Relaxed structures: Cd2SSe

One point defect at a time was put into Cd2SSe: Se-on-S antisite; He interstitial. The perfect cell has 40 atoms. Its lattice was held, and the atoms relaxed.

Cd2SSe (I-42d), relaxed in LDA (CP2K):
{"group": "I-42d", "cell": {"a": 5.92, "c": 11.829}, "sites": [["Cd", "8d", 0.2363, 0.25, 0.625], ["S", "4b", 0, 0, 0.5], ["Se", "4a", 0, 0, 0]]}

A neutral Se-on-S antisite in Cd2SSe (I-42d), 40-atom cell, relaxed in HSE06 (our DFT code):
{"group": "I-4", "cell": {"a": 13.451, "c": 12.014}, "sites": [["Cd", "8g", 0.0458, 0.3482, 0.1203], ["Cd", "8g", 0.0461, 0.8449, 0.8738], ["Cd", "8g", 0.0533, 0.8556, 0.3757], ["Cd", "8g", 0.0559, 0.3473, 0.6253], ["Cd", "8g", 0.2435, 0.7518, 0.126], ["S", "2b", 0, 0, 0.5], ["S", "8g", 0.1006, 0.7012, 0.9981], ["S", "8g", 0.1009, 0.2, 0.7496], ["Se", "2a", 0, 0, 0], ["Se", "2c", 0, 0.5, 0.25], ["Se", "2d", 0, 0.5, 0.75], ["Se", "8g", 0.0994, 0.1987, 0.2503], ["Se", "8g", 0.1004, 0.7011, 0.5021]]}

A neutral Se-on-S antisite in Cd2SSe (I-42d), 40-atom cell, relaxed in PBEsol (our DFT code):
{"group": "I-4", "cell": {"a": 13.313, "c": 11.89}, "sites": [["Cd", "8g", 0.0456, 0.3482, 0.12], ["Cd", "8g", 0.0459, 0.8448, 0.8737], ["Cd", "8g", 0.0535, 0.8558, 0.3758], ["Cd", "8g", 0.0561, 0.3472, 0.6254], ["Cd", "8g", 0.2432, 0.7517, 0.1261], ["S", "2b", 0, 0, 0.5], ["S", "8g", 0.1007, 0.7013, 0.9979], ["S", "8g", 0.101, 0.2001, 0.7496], ["Se", "2a", 0, 0, 0], ["Se", "2c", 0, 0.5, 0.25], ["Se", "2d", 0, 0.5, 0.75], ["Se", "8g", 0.0993, 0.1987, 0.2503], ["Se", "8g", 0.1004, 0.7011, 0.5023]]}

A neutral Se-on-S antisite in Cd2SSe (I-42d), 40-atom cell, relaxed in r2SCAN (our DFT code):
{"group": "I-4", "cell": {"a": 13.43, "c": 11.998}, "sites": [["Cd", "8g", 0.0458, 0.3482, 0.1201], ["Cd", "8g", 0.0459, 0.8449, 0.8737], ["Cd", "8g", 0.0534, 0.8557, 0.3758], ["Cd", "8g", 0.056, 0.3473, 0.6253], ["Cd", "8g", 0.2433, 0.7516, 0.1261], ["S", "2b", 0, 0, 0.5], ["S", "8g", 0.1006, 0.7012, 0.998], ["S", "8g", 0.101, 0.2001, 0.7496], ["Se", "2a", 0, 0, 0], ["Se", "2c", 0, 0.5, 0.25], ["Se", "2d", 0, 0.5, 0.75], ["Se", "8g", 0.0992, 0.1987, 0.2502], ["Se", "8g", 0.1005, 0.7012, 0.5023]]}

A neutral Se-on-S antisite in Cd2SSe (I-42d), 40-atom cell, relaxed in r2SCAN+D4 (our DFT code):
{"group": "I-4", "cell": {"a": 13.379, "c": 11.952}, "sites": [["Cd", "8g", 0.0458, 0.3482, 0.12], ["Cd", "8g", 0.0459, 0.8449, 0.8737], ["Cd", "8g", 0.0535, 0.8557, 0.3759], ["Cd", "8g", 0.056, 0.3473, 0.6253], ["Cd", "8g", 0.2432, 0.7515, 0.1262], ["S", "2b", 0, 0, 0.5], ["S", "8g", 0.1007, 0.7013, 0.9979], ["S", "8g", 0.101, 0.2001, 0.7496], ["Se", "2a", 0, 0, 0], ["Se", "2c", 0, 0.5, 0.25], ["Se", "2d", 0, 0.5, 0.75], ["Se", "8g", 0.0992, 0.1987, 0.2502], ["Se", "8g", 0.1005, 0.7012, 0.5024]]}

A neutral Se-on-S antisite in Cd2SSe (I-42d), 40-atom cell, relaxed in LDA (CP2K):
{"group": "I-4", "cell": {"a": 13.238, "c": 11.829}, "sites": [["Cd", "8g", 0.046, 0.3483, 0.1204], ["Cd", "8g", 0.0461, 0.8452, 0.8738], ["Cd", "8g", 0.0533, 0.8554, 0.3758], ["Cd", "8g", 0.0556, 0.3475, 0.6253], ["Cd", "8g", 0.2437, 0.7515, 0.1261], ["S", "2b", 0, 0, 0.5], ["S", "8g", 0.1007, 0.7012, 0.9981], ["S", "8g", 0.1009, 0.2001, 0.7496], ["Se", "2a", 0, 0, 0], ["Se", "2c", 0, 0.5, 0.25], ["Se", "2d", 0, 0.5, 0.75], ["Se", "8g", 0.0992, 0.1987, 0.2502], ["Se", "8g", 0.1005, 0.7011, 0.5022]]}

A neutral He interstitial in Cd2SSe (I-42d), 40-atom cell, relaxed in HSE06 (our DFT code):
41
Lattice="-3.0078 9.0235 6.0068 -9.0235 -3.0078 6.0068 9.0235 3.0078 6.0068" pbc="T T T"
S -3.007 -0.002 2.999
Se 0 3.008 3.016
Cd -4.509 1.428 4.487
Cd 1.508 1.406 4.504
Cd -1.508 4.61 4.504
Se -8.989 -2.983 6.032
S -6.028 0.023 5.989
S -0.005 -0.001 6.003
Se -3.011 3.013 5.999
Se 3.011 3.003 5.999
S 0.005 6.017 6.003
Cd -4.624 -1.473 7.475
Cd -7.438 1.501 7.522
Cd -1.427 1.507 7.498
Cd -4.602 4.515 7.502
Cd 1.427 4.509 7.498
Cd 7.438 4.515 7.522
Cd -1.394 7.515 7.523
Se -3.001 0.003 9.005
S -6.017 3.01 9.006
S 0 3.008 8.994
Se -3.005 6.015 9.003
Se 3.001 6.012 9.005
S 0.013 9.024 9.016
He 3.008 9.024 9.002
Cd -4.515 1.579 10.494
Cd 1.507 1.601 10.492
Cd -7.519 4.43 10.507
Cd -1.508 4.415 10.492
Cd -4.512 7.601 10.507
Cd 1.465 7.56 10.56
Cd 4.55 10.487 10.56
S -2.995 2.985 11.996
Se -6.016 6.016 12.002
Se -0.034 5.991 12.039
S 3.008 9.024 12.011
Cd -4.4 4.481 13.482
Cd -1.614 7.524 13.53
Cd 1.594 10.524 13.509
S -3.021 6.016 15.022
Se -0.003 9.024 15.01

A neutral He interstitial in Cd2SSe (I-42d), 40-atom cell, relaxed in PBEsol (our DFT code):
41
Lattice="-2.9769 8.9306 5.9452 -8.9306 -2.9769 5.9452 8.9306 2.9769 5.9452" pbc="T T T"
S -2.976 -0.004 2.968
Se 0 2.977 2.989
Cd -4.462 1.413 4.437
Cd 1.494 1.386 4.457
Cd -1.494 4.568 4.457
S -5.968 0.028 5.924
S -0.006 -0.001 5.94
Se -2.981 2.983 5.936
Se 2.981 2.971 5.936
S 0.006 5.955 5.94
Se -8.888 -2.948 5.977
Cd -4.582 -1.455 7.395
Cd -7.359 1.485 7.448
Cd -1.411 1.491 7.42
Cd -4.558 4.47 7.423
Cd 1.411 4.463 7.42
Cd 7.359 4.469 7.448
Cd -1.371 7.437 7.45
Se -2.968 -0.001 8.912
S -5.954 2.981 8.913
S 0 2.977 8.899
Se -2.975 5.954 8.909
Se 2.968 5.955 8.912
S 0.02 8.931 8.925
He 2.977 8.931 8.91
Cd -4.469 1.564 10.382
Cd 1.493 1.589 10.381
Cd -7.441 4.383 10.399
Cd -1.493 4.365 10.381
Cd -4.466 7.525 10.399
Cd 1.445 7.478 10.46
Cd 4.509 10.384 10.46
S -2.963 2.949 11.869
Se -0.042 5.925 11.923
Se -5.954 5.954 11.881
S 2.977 8.931 11.883
Cd -4.349 4.431 13.34
Cd -1.606 7.447 13.395
Cd 1.581 10.414 13.368
S -2.997 5.953 14.871
Se -0.002 8.93 14.854

A neutral He interstitial in Cd2SSe (I-42d), 40-atom cell, relaxed in r2SCAN (our DFT code):
41
Lattice="-3.003 9.009 5.999 -9.009 -3.003 5.999 9.009 3.003 5.999" pbc="T T T"
S -3.002 -0.004 2.995
Se 0 3.003 3.014
Cd -4.501 1.424 4.48
Cd 1.506 1.401 4.497
Cd -1.506 4.605 4.497
Se -8.971 -2.976 6.028
S -6.018 0.024 5.981
S -0.005 -0.001 5.994
Se -3.007 3.009 5.99
Se 3.007 2.997 5.99
S 0.005 6.007 5.994
Cd -4.615 -1.471 7.466
Cd -7.425 1.498 7.514
Cd -1.424 1.505 7.486
Cd -4.595 4.509 7.491
Cd 1.424 4.501 7.486
Cd 7.425 4.508 7.514
Cd -1.388 7.503 7.515
Se -2.995 0.004 8.993
S -6.007 3.007 8.994
S 0 3.003 8.982
Se -3 6.005 8.99
Se 2.995 6.002 8.993
S 0.017 9.009 9.005
He 3.003 9.009 8.996
Cd -4.508 1.579 10.479
Cd 1.506 1.6 10.477
Cd -7.508 4.423 10.492
Cd -1.506 4.406 10.477
Cd 1.462 7.545 10.549
Cd -4.504 7.589 10.492
Cd 4.544 10.473 10.549
S -2.991 2.979 11.98
Se -6.006 6.006 11.986
Se -0.038 5.979 12.027
S 3.003 9.009 11.993
Cd -4.394 4.474 13.465
Cd -1.615 7.512 13.514
Cd 1.592 10.506 13.49
S -3.02 6.006 15.004
Se -0.003 9.01 14.989

A neutral He interstitial in Cd2SSe (I-42d), 40-atom cell, relaxed in r2SCAN+D4 (our DFT code):
41
Lattice="-2.9916 8.9747 5.9761 -8.9747 -2.9916 5.9761 8.9747 2.9916 5.9761" pbc="T T T"
S -2.991 -0.004 2.983
Se 0 2.992 3.004
Cd -4.483 1.419 4.462
Cd 1.501 1.395 4.48
Cd -1.501 4.588 4.48
Se -8.935 -2.963 6.006
S -5.995 0.025 5.958
S -0.005 -0.002 5.971
Se -2.996 2.997 5.967
Se 2.996 2.986 5.967
S 0.005 5.985 5.971
Cd -4.598 -1.465 7.437
Cd -7.397 1.491 7.486
Cd -1.418 1.499 7.457
Cd -4.578 4.492 7.462
Cd 1.418 4.484 7.457
Cd 7.397 4.492 7.486
Cd -1.38 7.475 7.487
S 0 2.992 8.946
Se -2.983 0.004 8.959
S -5.984 2.996 8.959
Se -2.989 5.983 8.955
Se 2.983 5.98 8.959
S 0.019 8.974 8.972
He 2.992 8.975 8.961
Cd -4.491 1.572 10.438
Cd 1.501 1.595 10.437
Cd -1.501 4.388 10.437
Cd -7.479 4.406 10.452
Cd 1.455 7.515 10.511
Cd -4.487 7.56 10.452
Cd 4.528 10.435 10.511
S -2.98 2.967 11.934
Se -5.983 5.983 11.941
S 2.992 8.975 11.946
Se -0.04 5.955 11.982
Cd -4.377 4.456 13.413
Cd 1.587 10.466 13.438
Cd -1.611 7.483 13.463
S -3.011 5.983 14.948
Se -0.003 8.975 14.931
